Relaxed structures from a DFT study of Cd on C's site in SiC (F-43m)

They can include metastable forms and reference structures, such as a clean host or a free molecule. Learned potentials proposed many of the starting structures, and made any amorphous part.

A periodic cell (C35CdSi36, charge +2), relaxed in r2SCAN:
72
Lattice="0 -4.3567 8.7134 8.7134 0 4.3567 -4.3567 8.7134 0" pbc="T T T"
C -1.165 3.32 1.062
Cd 1.265 1.222 1.227
Si -2.237 4.389 2.185
Si 0.042 6.479 2.183
Si 2.536 -0.387 2.524
Si -0.344 2.437 2.45
C 1.054 -1.121 3.296
C -1.175 1.072 3.341
C 3.294 1.106 3.281
C 1.1 3.282 3.284
C -1.099 5.433 3.27
C 3.26 5.433 3.258
C 1.101 7.608 3.259
Si 4.346 4.348 4.347
Si 2.165 6.498 4.34
Si -0.02 0.006 4.38
Si 4.401 -0.019 4.381
Si 2.175 2.185 4.371
Si 6.508 2.183 4.351
Si -0.017 4.364 4.384
Si -2.173 6.495 4.4
C 3.276 -1.093 5.442
C 1.08 1.102 5.428
C 3.27 3.261 5.437
C 1.113 5.437 5.428
C 5.414 5.461 5.438
C 5.451 1.093 5.455
C -1.099 3.262 5.454
C -3.278 5.428 5.459
C 3.233 7.608 5.452
Si -0.009 -2.181 6.517
Si 2.188 0.036 6.499
Si 6.521 0.001 6.544
Si -0.009 2.181 6.539
Si 4.352 2.187 6.533
Si -2.182 4.343 6.53
Si 2.188 4.345 6.531
Si 0.05 6.536 6.502
Si 4.334 6.523 6.532
C -1.012 5.403 7.546
C 1.06 -1.058 7.574
C 5.455 -1.092 7.62
C -1.096 1.086 7.621
C 3.272 1.091 7.614
C -3.28 3.255 7.618
C 1.099 3.252 7.612
C 5.426 3.271 7.63
C 3.26 5.442 7.621
Si 2.517 -1.885 8.34
Si 6.54 -2.177 8.703
Si -0.011 0.009 8.708
Si 4.386 0.024 8.691
Si -2.194 2.156 8.707
Si 2.183 2.172 8.7
Si 0.028 4.338 8.691
Si 4.338 4.353 8.712
Si 6.484 2.194 8.759
C 5.439 -3.273 9.783
C 3.308 -1.073 9.811
C 7.614 -1.095 9.803
C 1.103 1.06 9.788
C 5.426 1.089 9.828
C -1.043 3.211 9.771
C 3.258 3.258 9.799
Si 4.388 -2.181 10.879
Si 2.181 -0.003 10.882
Si 6.53 -0.004 10.896
Si 4.331 2.152 10.874
Si 2.152 4.343 10.856
C 7.591 -3.257 11.956
C 5.439 -1.093 11.976
Si 4.166 4.202 12.911

A periodic cell (C35CdSi36, atomic moments summing to 1.1 μB), relaxed in r2SCAN:
72
Lattice="0 -4.3567 8.7134 8.7134 0 4.3567 -4.3567 8.7134 0" pbc="T T T"
C -1.134 3.318 1.033
Cd 0.965 1.256 1.261
Si -2.189 4.368 2.197
Si 0.047 6.485 2.172
Si 2.398 -0.223 2.367
Si -0.426 2.608 2.611
C 1.099 -1.16 3.318
C -1.129 1.032 3.327
C 3.352 1.073 3.312
C 1.165 3.309 3.308
C 3.287 5.427 3.258
C -1.073 5.453 3.271
C 1.115 7.593 3.256
Si 6.54 2.17 4.341
Si 2.173 6.478 4.345
Si 0.016 -0.02 4.366
Si 4.424 -0.025 4.381
Si -2.172 2.196 4.376
Si 2.216 2.174 4.354
Si -0.005 4.349 4.374
Si 4.375 4.347 4.351
Si -2.156 6.496 4.394
C 3.301 -1.102 5.443
C 1.109 1.099 5.415
C 3.297 3.258 5.441
C 1.103 5.426 5.441
C 5.444 5.45 5.449
C 3.229 7.558 5.44
C 5.49 1.08 5.46
C -1.076 3.26 5.478
C -3.255 5.412 5.465
Si 0.011 -2.192 6.521
Si 2.209 0.023 6.488
Si 6.554 -0.023 6.538
Si 0.016 2.174 6.533
Si 4.38 2.177 6.533
Si -2.168 4.337 6.549
Si 2.201 4.343 6.529
Si 0.051 6.525 6.512
Si 4.358 6.52 6.535
C 1.104 -1.047 7.546
C 5.464 -1.101 7.617
C -1.073 1.082 7.614
C 3.296 1.078 7.607
C -3.258 3.212 7.595
C 1.115 3.249 7.614
C 5.432 3.263 7.629
C -1.026 5.428 7.568
C 3.278 5.435 7.625
Si 2.397 -1.994 8.506
Si 6.551 -2.183 8.704
Si 0.019 -0.003 8.688
Si 4.419 0.021 8.697
Si -2.17 2.153 8.71
Si 2.202 2.158 8.693
Si 0.019 4.337 8.689
Si 4.356 4.343 8.716
C 5.443 -3.284 9.774
C 7.635 -1.105 9.803
C 3.358 -1.05 9.796
C 1.127 1.05 9.786
C 5.47 1.093 9.804
C -1.024 3.201 9.781
C 3.273 3.241 9.796
Si 2.161 4.333 10.848
Si 4.389 -2.189 10.88
Si 2.22 -0.013 10.877
Si 6.552 -0.006 10.889
Si 4.366 2.138 10.868
C 7.584 -3.281 11.918
C 5.459 -1.098 11.973
Si 4.186 4.168 12.891

A periodic cell (C35CdSi36, charge -1, atomic moments summing to 0.6 μB), relaxed in r2SCAN:
72
Lattice="0 -4.3567 8.7134 8.7134 0 4.3567 -4.3567 8.7134 0" pbc="T T T"
Cd 1.269 1.189 0.956
C -1.18 3.334 1.106
Si 2.162 4.349 2.209
Si -2.24 4.394 2.209
Si 0.006 6.481 2.212
Si -0.187 2.352 2.344
Si 2.361 -0.165 2.413
C -1.14 1.097 3.334
C 1.072 3.32 3.338
C -1.118 5.431 3.307
C 3.237 5.441 3.288
C 1.072 7.603 3.289
C 1.058 -1.142 3.355
C 3.34 1.09 3.398
Si -0.017 0.01 4.383
Si 4.386 -0.008 4.422
Si 2.17 2.191 4.379
Si 6.5 2.188 4.374
Si -0.031 4.372 4.419
Si 4.327 4.366 4.375
Si -2.202 6.506 4.414
Si 2.138 6.505 4.38
C 3.253 -1.094 5.45
C 1.076 1.117 5.445
C 5.462 1.095 5.5
C -1.124 3.264 5.47
C 3.25 3.281 5.469
C -3.304 5.424 5.496
C 1.061 5.453 5.479
C 5.393 5.47 5.473
C 3.199 7.592 5.464
Si -0.053 -2.177 6.544
Si 2.176 0.029 6.524
Si 4.34 -2.159 6.568
Si 6.539 0.009 6.568
Si -0.029 2.184 6.551
Si 4.343 2.198 6.557
Si -2.224 4.329 6.564
Si 2.153 4.36 6.562
Si 4.32 6.553 6.564
C 5.459 -1.085 7.641
C 1.003 -1.014 7.564
C -1.126 1.101 7.639
C 3.251 1.119 7.632
C -3.318 3.207 7.603
C 1.062 3.259 7.64
C -1.084 5.388 7.599
C 5.419 3.279 7.655
C 3.239 5.446 7.651
Si 2.557 -1.733 8.299
Si 6.507 -2.174 8.729
Si -0.04 0.017 8.727
Si 4.345 0.002 8.702
Si -2.213 2.179 8.741
Si 2.154 2.174 8.722
Si -0.042 4.328 8.731
Si 4.318 4.352 8.742
Si 6.493 2.185 8.756
C 5.38 -3.273 9.794
C 7.589 -1.081 9.816
C 1.092 1.055 9.82
C 5.411 1.088 9.807
C -1.048 3.175 9.837
C 3.225 3.258 9.816
C 3.298 -1.048 9.874
Si 4.337 -2.188 10.928
Si 6.503 0.008 10.906
Si 4.315 2.144 10.884
Si 2.101 4.347 10.867
C 7.494 -3.26 11.911
C 5.421 -1.077 12.004
Si 4.123 4.229 12.9

A periodic cell (C71CdSi72, atomic moments summing to 1.1 μB), relaxed in r2SCAN:
144
Lattice="-8.7134 -6.535 6.535 -8.7134 -6.535 -6.535 8.7134 -6.535 6.535" pbc="T T T"
Si -6.335 -6.753 -4.112
C -7.634 -7.699 -3.188
C -5.381 -5.441 -3.195
Si -8.715 -10.899 -2.169
Si -10.881 -8.712 -2.179
Si -8.72 -6.543 -2.154
Si -6.531 -8.761 -2.128
Si -4.314 -6.545 -2.132
C -9.81 -11.982 -1.086
C -11.971 -9.8 -1.099
C -7.625 -9.834 -1.058
C -3.262 -9.805 -1.09
C -9.802 -7.633 -1.075
C -5.439 -7.635 -1.076
C -3.243 -5.448 -1.062
Si -8.717 -13.057 0.014
Si -10.895 -10.893 -0.002
Si -6.528 -10.907 0.013
Si -2.182 -10.894 0.002
Si -8.716 -8.727 0.01
Si -4.348 -8.718 0.008
Si -6.535 -6.544 0.005
Si -2.16 -6.537 0.011
Si -4.361 -4.366 0.006
Si -2.205 -2.216 -0.009
C -9.81 -14.155 1.089
C -5.434 -14.155 1.089
C -11.986 -11.985 1.088
C -7.622 -11.981 1.089
C -3.257 -11.984 1.092
Cd 1.096 -11.929 1.09
C -9.81 -9.812 1.091
C -5.433 -9.812 1.089
C -1.139 -9.754 1.091
C -7.621 -7.636 1.09
C -3.278 -7.608 1.089
C 1.092 -7.633 1.089
C -5.456 -5.447 1.089
C -1.064 -5.45 1.086
C -3.275 -3.288 1.088
C 1.091 -3.269 1.09
C -1.132 -1.14 1.091
Si -10.895 -13.073 2.18
Si -6.528 -13.057 2.165
Si -2.183 -13.072 2.187
Si -13.062 -10.895 2.177
Si -8.715 -10.907 2.167
Si -4.348 -10.893 2.183
Si -10.895 -8.719 2.173
Si -6.527 -8.726 2.17
Si -2.208 -8.681 2.189
Si 2.179 -8.711 2.18
Si -8.708 -6.545 2.175
Si -4.36 -6.529 2.171
Si 0.008 -6.539 2.185
Si -2.156 -4.362 2.162
Si 2.174 -4.362 2.187
Si 0.002 -2.193 2.182
Si -0.231 -10.684 2.458
C -7.623 -14.13 3.234
C -7.618 -9.833 3.239
C -3.234 -5.449 3.232
C -11.973 -14.168 3.277
C -3.264 -14.164 3.27
C -9.809 -11.984 3.265
C -5.434 -11.983 3.265
C -11.982 -9.806 3.269
C -3.272 -9.799 3.279
C -9.804 -7.636 3.257
C -5.441 -7.632 3.256
C -1.087 -7.619 3.278
C 3.266 -7.626 3.27
C 1.09 -5.45 3.278
C -1.084 -3.272 3.269
C 3.27 -3.279 3.278
C -1.176 -11.997 3.368
C 1.101 -9.731 3.355
Si -6.53 -15.204 4.305
Si -8.712 -13.069 4.347
Si -6.529 -10.9 4.348
Si -8.712 -8.761 4.309
Si -6.524 -6.542 4.334
Si -4.305 -4.353 4.301
Si -10.88 -15.256 4.359
Si -4.352 -13.067 4.359
Si -10.892 -10.899 4.356
Si -2.225 -10.888 4.414
Si 2.182 -10.889 4.378
Si -4.363 -8.713 4.36
Si -0.001 -8.671 4.408
Si 4.35 -8.721 4.355
Si -2.178 -6.532 4.355
Si 2.182 -6.534 4.367
Si 4.362 -4.365 4.358
C -5.354 -5.462 5.346
C -7.631 -16.264 5.356
C -9.796 -14.161 5.444
C -5.442 -14.154 5.437
C -7.621 -11.985 5.437
C -9.8 -9.814 5.437
C -5.447 -9.808 5.446
C -7.611 -7.697 5.371
C -3.267 -7.629 5.444
C 5.443 -7.633 5.438
C 3.278 -5.45 5.45
C -3.295 -11.984 5.483
C 1.09 -11.984 5.451
C -1.094 -9.796 5.462
C 3.271 -9.802 5.457
C 1.092 -7.596 5.48
Si -6.299 -17.216 6.253
Si -8.911 -6.751 6.295
Si -8.708 -15.246 6.532
Si -4.322 -15.216 6.525
Si -6.537 -13.074 6.529
Si -2.171 -13.065 6.544
Si -8.704 -10.897 6.527
Si 0.003 -10.887 6.541
Si -6.534 -8.729 6.533
Si -2.182 -8.714 6.543
Si 2.184 -8.706 6.544
Si -4.348 -6.537 6.528
Si 4.365 -6.538 6.534
Si -4.374 -10.897 6.552
C -5.39 -16.288 7.622
C -3.252 -14.143 7.626
C -5.467 -11.984 7.628
C -1.074 -11.984 7.626
C -3.256 -9.823 7.626
C 1.091 -9.796 7.625
C -5.4 -7.676 7.625
Si -4.37 -13.072 8.703
Si -2.17 -10.902 8.707
Si 2.179 -10.886 8.709
Si -4.324 -8.751 8.724
Si -0.002 -8.705 8.705
Si 4.365 -8.713 8.706
C -3.287 -11.983 9.777
C 1.093 -11.984 9.799
C -1.089 -9.802 9.792
C 3.277 -9.796 9.787
Si -2.216 -13.081 10.846
Si 0.001 -10.889 10.871
C -1.15 -11.976 11.911

A periodic cell (C71CdSi72, charge +2), relaxed in r2SCAN:
144
Lattice="-8.7134 -6.535 6.535 -8.7134 -6.535 -6.535 8.7134 -6.535 6.535" pbc="T T T"
C -9.783 -7.601 -5.454
Si -8.702 -8.72 -4.349
Si -6.332 -6.755 -3.999
C -9.794 -9.793 -3.267
C -5.45 -9.8 -3.254
C -7.644 -7.697 -3.158
C -5.376 -5.428 -3.167
Si -8.713 -10.893 -2.169
Si -10.881 -8.704 -2.179
Si -6.529 -8.769 -2.101
Si -8.723 -6.543 -2.117
Si -4.297 -6.541 -2.106
C -9.81 -11.975 -1.088
C -5.436 -11.979 -1.088
C -11.978 -9.798 -1.103
C -7.629 -9.831 -1.051
C -3.255 -9.802 -1.089
C -9.812 -7.63 -1.063
C -5.432 -7.631 -1.066
C -3.231 -5.438 -1.052
Si -13.061 -13.054 -0.004
Si -4.351 -13.064 -0.003
Si -8.717 -13.047 0.013
Si -10.894 -10.887 -0.004
Si -6.528 -10.905 0.015
Si -2.184 -10.897 -0.003
Si -8.717 -8.723 0.018
Si -4.341 -8.722 0.011
Si -6.528 -6.538 0.014
Si -2.147 -6.533 0.013
Si -4.343 -4.35 0.012
Si -2.189 -2.19 -0.023
C -14.175 -14.14 1.1
C -9.814 -14.142 1.086
C -5.432 -14.143 1.09
C -11.989 -11.976 1.088
C -7.623 -11.974 1.089
C -3.255 -11.976 1.09
Cd 1.158 -11.936 1.1
C -9.814 -9.808 1.092
C -5.431 -9.809 1.088
C -1.069 -9.816 1.098
C -7.621 -7.627 1.09
C -3.248 -7.626 1.087
C 1.092 -7.625 1.087
C -5.436 -5.441 1.089
C -1.06 -5.442 1.089
C -3.249 -3.257 1.09
C 1.089 -3.256 1.091
Si -13.053 -15.263 2.203
Si -4.341 -15.23 2.166
Si -10.894 -13.064 2.182
Si -2.186 -13.056 2.183
Si -6.527 -13.044 2.163
Si -13.06 -10.9 2.183
Si -8.716 -10.901 2.167
Si -4.351 -10.887 2.182
Si -10.903 -8.721 2.17
Si -6.527 -8.722 2.163
Si -2.19 -8.69 2.203
Si 2.167 -8.7 2.178
Si -8.715 -6.537 2.164
Si -4.343 -6.534 2.163
Si 0.011 -6.528 2.185
Si 2.171 -4.354 2.186
Si -2.147 -4.35 2.162
Si -0.217 -10.69 2.519
C -7.63 -14.118 3.226
C -7.617 -9.822 3.238
C -9.81 -7.628 3.247
C -5.433 -7.629 3.243
C -3.229 -5.446 3.226
C -11.977 -14.154 3.281
C -3.255 -14.151 3.267
C -9.809 -11.976 3.266
C -5.435 -11.972 3.267
C -11.991 -9.802 3.268
C -3.266 -9.799 3.281
C -1.081 -7.618 3.28
C 3.26 -7.628 3.266
C 1.092 -5.442 3.277
C -1.16 -11.996 3.37
C 1.106 -9.74 3.358
Si -6.525 -15.177 4.274
Si -8.712 -13.059 4.347
Si -6.532 -10.889 4.349
Si -8.718 -8.757 4.292
Si -6.521 -6.538 4.298
Si -4.292 -4.342 4.279
Si -10.881 -15.248 4.358
Si -4.353 -13.058 4.355
Si -10.89 -10.892 4.356
Si -2.235 -10.877 4.431
Si 2.191 -10.88 4.415
Si -4.365 -8.704 4.358
Si -0.006 -8.655 4.426
Si 4.35 -8.713 4.357
Si -2.178 -6.523 4.358
Si 2.181 -6.527 4.365
Si 4.359 -4.358 4.359
C -7.638 -16.251 5.331
C -5.367 -5.457 5.335
C -9.791 -14.161 5.446
C -5.448 -14.152 5.431
C -7.622 -11.975 5.437
C -9.794 -9.797 5.435
C -5.452 -9.791 5.449
C -7.605 -7.673 5.36
C -3.277 -7.616 5.445
C 5.448 -7.617 5.434
C -3.298 -11.979 5.484
C 1.091 -11.977 5.465
C -1.098 -9.787 5.47
C 3.279 -9.789 5.469
C 1.096 -7.592 5.479
Si -6.321 -17.203 6.16
Si -8.905 -6.716 6.22
Si -8.698 -15.234 6.528
Si -4.339 -15.224 6.511
Si -6.54 -13.062 6.526
Si -2.188 -13.069 6.55
Si -8.703 -10.889 6.527
Si -6.545 -8.718 6.534
Si -2.192 -8.695 6.546
Si -4.383 -10.884 6.55
Si -0.002 -10.881 6.551
Si 2.186 -8.695 6.55
C -5.464 -16.352 7.611
C -3.281 -14.16 7.628
C -5.47 -11.976 7.625
C -1.095 -11.976 7.624
C -3.281 -9.794 7.623
C 1.092 -9.79 7.624
Si -4.383 -13.068 8.701
Si -2.188 -10.885 8.702
Si 2.186 -10.88 8.698
Si -0.005 -8.693 8.695
C -3.296 -11.973 9.77
C 1.091 -11.975 9.784
C -1.098 -9.787 9.777
C 3.282 -9.785 9.778
Si -2.227 -13.074 10.826
Si -0.008 -10.873 10.831
C -1.148 -11.957 11.89

A periodic cell (C71CdSi72, charge +4), relaxed in r2SCAN:
144
Lattice="-8.7134 -6.535 6.535 -8.7134 -6.535 -6.535 8.7134 -6.535 6.535" pbc="T T T"
Si -6.235 -6.838 -4.056
C -7.637 -7.655 -3.237
C -5.416 -5.436 -3.237
Si -10.88 -8.707 -2.185
Si -6.519 -8.771 -2.121
Si -4.302 -6.56 -2.122
Si -8.71 -6.533 -2.138
C -9.804 -11.98 -1.088
C -11.972 -9.798 -1.096
C -7.632 -9.82 -1.073
C -3.265 -9.805 -1.088
C -9.8 -7.625 -1.087
C -5.444 -7.631 -1.081
C -3.255 -5.44 -1.075
Si -13.033 -13.067 0.004
Si -8.715 -13.06 0.01
Si -10.881 -10.889 -0.002
Si -6.534 -10.902 0.01
Si -2.216 -10.897 0.004
Si -8.715 -8.719 0.008
Si -4.357 -8.723 0.009
Si 0.004 -8.675 0.003
Si -6.536 -6.542 0.013
Si -2.168 -6.533 0.006
Si -4.367 -4.364 0.003
Si -2.232 -2.234 -0.023
C -11.973 -11.983 1.09
C -7.624 -11.982 1.089
C -3.275 -11.982 1.089
Cd 1.089 -11.976 1.095
C -9.803 -9.806 1.089
C -5.444 -9.806 1.09
C -1.118 -9.774 1.078
C -7.624 -7.63 1.09
C -3.28 -7.611 1.082
C 1.089 -7.617 1.09
C -5.452 -5.446 1.09
C -1.084 -5.447 1.089
C -3.28 -3.283 1.096
C 1.089 -3.277 1.09
C -1.118 -1.119 1.101
Si -10.879 -13.074 2.182
Si -6.534 -13.061 2.169
Si -2.216 -13.067 2.175
Si -13.033 -10.897 2.175
Si -8.714 -10.902 2.169
Si -4.368 -10.89 2.182
Si -10.891 -8.724 2.171
Si -6.533 -8.718 2.171
Si -2.233 -8.658 2.202
Si 2.175 -8.675 2.175
Si -8.712 -6.542 2.167
Si -4.367 -6.529 2.175
Si 0.001 -6.524 2.184
Si -2.169 -4.36 2.171
Si 2.177 -4.37 2.184
Si 0.004 -2.218 2.176
Si -0.302 -10.59 2.482
C -11.971 -14.166 3.274
C -3.266 -14.159 3.267
C -7.633 -14.144 3.251
C -9.803 -11.982 3.266
C -5.445 -11.982 3.266
C -1.119 -11.993 3.298
C -11.983 -9.805 3.267
C -7.615 -9.82 3.251
C -3.276 -9.797 3.275
C 1.102 -9.774 3.297
C -9.804 -7.631 3.261
C -5.447 -7.625 3.266
C -1.091 -7.618 3.273
C 3.265 -7.624 3.267
C -3.255 -5.454 3.253
C 1.089 -5.447 3.273
C -1.088 -3.269 3.267
C 3.269 -3.276 3.273
Si -6.52 -15.192 4.3
Si -4.357 -13.063 4.348
Si -10.891 -10.901 4.348
Si -8.728 -8.771 4.3
Si 4.345 -8.722 4.349
Si -6.538 -6.534 4.317
Si -4.302 -4.335 4.301
Si -10.88 -15.257 4.364
Si -8.715 -13.064 4.353
Si -6.534 -10.9 4.353
Si -2.233 -10.87 4.414
Si 2.175 -10.896 4.396
Si -4.369 -8.707 4.365
Si -0.016 -8.657 4.415
Si -2.178 -6.527 4.366
Si 2.18 -6.529 4.36
Si -0.002 -4.364 4.36
Si 4.357 -4.366 4.366
C -7.636 -16.31 5.416
C -9.8 -14.159 5.447
C -5.443 -14.153 5.441
C -7.624 -11.982 5.441
C -9.805 -9.81 5.441
C -5.448 -9.805 5.447
C 3.265 -9.804 5.448
C -7.611 -7.655 5.416
C -3.269 -7.624 5.447
C 5.437 -7.631 5.44
C -5.416 -5.459 5.415
C 3.268 -5.448 5.448
C -3.28 -11.989 5.461
C 1.09 -11.982 5.455
C -1.091 -9.798 5.454
C 1.098 -7.608 5.463
Si -6.235 -17.129 6.234
Si -9.009 -6.834 6.237
Si -4.302 -15.194 6.512
Si -6.537 -13.06 6.53
Si -2.168 -13.065 6.539
Si -8.712 -10.904 6.53
Si -4.367 -10.896 6.542
Si 0.001 -10.888 6.547
Si -6.539 -8.754 6.538
Si -2.178 -8.705 6.544
Si 2.179 -8.711 6.543
Si 4.345 -6.539 6.532
C -5.417 -16.309 7.636
C -3.255 -14.146 7.632
C -5.451 -11.982 7.624
C -1.083 -11.982 7.625
C -3.255 -9.818 7.617
C 1.088 -9.798 7.624
C -5.416 -7.656 7.613
C -1.09 -7.623 7.624
C 3.268 -7.623 7.624
Si -4.367 -13.068 8.707
Si -2.169 -10.9 8.71
Si 2.176 -10.887 8.702
Si -4.302 -8.77 8.738
Si -0.002 -8.71 8.707
Si 4.357 -8.705 8.705
C -3.28 -11.975 9.789
C 1.089 -11.982 9.794
C -1.088 -9.805 9.801
C 3.269 -9.798 9.795
Si -2.232 -13.094 10.837
Si 0.003 -10.896 10.853
C -1.118 -11.97 11.951

A periodic cell (C71CdSi72, charge +1, atomic moments summing to 1.6 μB), relaxed in r2SCAN:
144
Lattice="-8.7134 -6.535 6.535 -8.7134 -6.535 -6.535 8.7134 -6.535 6.535" pbc="T T T"
Si -6.291 -6.781 -4.115
C -7.631 -7.687 -3.205
C -5.384 -5.441 -3.205
Si -8.716 -10.898 -2.17
Si -10.882 -8.71 -2.181
Si -8.713 -6.538 -2.157
Si -6.53 -8.762 -2.13
Si -4.312 -6.547 -2.131
C -9.809 -11.981 -1.085
C -5.439 -11.982 -1.084
C -11.973 -9.796 -1.096
C -7.626 -9.829 -1.063
C -3.267 -9.802 -1.09
C -9.8 -7.627 -1.084
C -5.443 -7.632 -1.079
C -3.248 -5.445 -1.066
Si -8.717 -13.059 0.012
Si -10.892 -10.89 -0.002
Si -6.531 -10.904 0.012
Si -2.195 -10.891 0
Si -8.715 -8.723 0.007
Si -4.354 -8.716 0.007
Si 0 -8.694 -0.001
Si -6.538 -6.543 0.005
Si -2.167 -6.532 0.011
Si -4.368 -4.369 0.004
Si -2.222 -2.228 -0.01
C -9.808 -14.156 1.089
C -5.439 -14.156 1.09
C -11.983 -11.983 1.09
C -7.623 -11.982 1.089
C -3.264 -11.982 1.09
Cd 1.09 -11.983 1.09
C -9.808 -9.808 1.09
C -5.438 -9.808 1.09
C -1.151 -9.739 1.083
C -7.623 -7.634 1.09
C -3.286 -7.601 1.088
C 1.09 -7.624 1.09
C -5.461 -5.447 1.09
C -1.073 -5.447 1.09
C -3.287 -3.293 1.091
C 1.089 -3.271 1.09
C -1.151 -1.155 1.097
Si -8.716 -15.242 2.173
Si -10.892 -13.074 2.181
Si -6.531 -13.06 2.168
Si -2.195 -13.073 2.181
Si -13.052 -10.891 2.18
Si -8.716 -10.904 2.168
Si -4.355 -10.89 2.182
Si -10.892 -8.717 2.173
Si -6.532 -8.723 2.173
Si -2.223 -8.667 2.189
Si 2.18 -8.694 2.181
Si -8.709 -6.544 2.175
Si -4.368 -6.526 2.175
Si 0.004 -6.532 2.185
Si -2.167 -4.362 2.168
Si 2.175 -4.363 2.185
Si -0.001 -2.2 2.181
Si -0.242 -10.648 2.42
C -7.627 -14.135 3.242
C -7.62 -9.83 3.243
C -3.248 -5.449 3.245
C -11.972 -14.168 3.275
C -3.267 -14.162 3.27
C -9.808 -11.983 3.264
C -5.439 -11.983 3.264
C -1.148 -11.988 3.33
C -11.98 -9.803 3.27
C -3.274 -9.796 3.276
C 1.098 -9.742 3.329
C -9.804 -7.633 3.26
C -5.447 -7.627 3.264
C -1.091 -7.616 3.276
C 3.267 -7.62 3.27
C 1.089 -5.447 3.276
C -1.088 -3.273 3.27
C 3.271 -3.279 3.276
Si -6.531 -15.202 4.31
Si -8.715 -13.065 4.349
Si -6.532 -10.9 4.349
Si -8.716 -8.763 4.311
Si -6.534 -6.538 4.337
Si -4.313 -4.348 4.311
Si -10.882 -15.254 4.361
Si -4.354 -13.065 4.356
Si -10.893 -10.899 4.355
Si -2.22 -10.883 4.404
Si 2.179 -10.892 4.377
Si -4.365 -8.711 4.362
Si -0.003 -8.668 4.404
Si 4.348 -8.719 4.353
Si -2.18 -6.53 4.359
Si 2.181 -6.53 4.366
Si 4.359 -4.364 4.36
C -7.631 -16.278 5.385
C -9.8 -14.156 5.444
C -5.442 -14.151 5.439
C -7.623 -11.983 5.439
C 1.09 -11.982 5.448
C -9.805 -9.814 5.439
C -5.447 -9.809 5.445
C -7.616 -7.687 5.385
C -3.267 -7.627 5.445
C 5.438 -7.633 5.439
C -5.386 -5.454 5.385
C -3.285 -11.984 5.47
C -1.091 -9.796 5.456
C 3.266 -9.802 5.451
C 1.093 -7.6 5.472
Si -6.292 -17.183 6.295
Si -8.956 -6.781 6.295
Si -4.311 -15.202 6.526
Si -6.538 -13.067 6.529
Si -2.166 -13.061 6.54
Si -8.709 -10.898 6.529
Si -4.367 -10.898 6.546
Si 0.004 -10.886 6.54
Si -6.534 -8.736 6.534
Si -2.18 -8.713 6.542
Si 2.181 -8.707 6.542
Si -4.339 -6.538 6.534
Si 4.358 -6.539 6.534
C -5.382 -16.274 7.632
C -3.247 -14.137 7.627
C -5.461 -11.982 7.625
C -1.072 -11.983 7.625
C -3.247 -9.828 7.623
C 1.089 -9.796 7.625
C -5.383 -7.691 7.618
Si -4.367 -13.067 8.704
Si -2.166 -10.904 8.71
Si 2.175 -10.886 8.71
Si -4.311 -8.763 8.725
Si 4.359 -8.713 8.708
C -3.286 -11.981 9.78
C 1.09 -11.982 9.802
C -1.087 -9.803 9.798
C 3.27 -9.796 9.794
Si -2.221 -13.082 10.846
Si 0 -10.892 10.873
C -1.15 -11.976 11.92
